Relaxed structures: LaSi2TaO8

In LaSi2TaO8, a fraction x of the Si atoms was replaced by Ge. Every composition used one cell of 12 atoms with 2 of these sites, and the atoms and the lattice relaxed.

LaSiGeTaO8 (I-4m2), relaxed in PBEsol (VASP):
{"group": "I-4m2", "cell": {"a": 6.929, "c": 6.116}, "sites": [["Ge", "2c", 0, 0.5, 0.25], ["La", "2a", 0, 0, 0], ["O", "8i", 0, 0.1947, 0.6596], ["O", "8i", 0, 0.3311, 0.0367], ["Si", "2b", 0, 0, 0.5], ["Ta", "2d", 0, 0.5, 0.75]]}
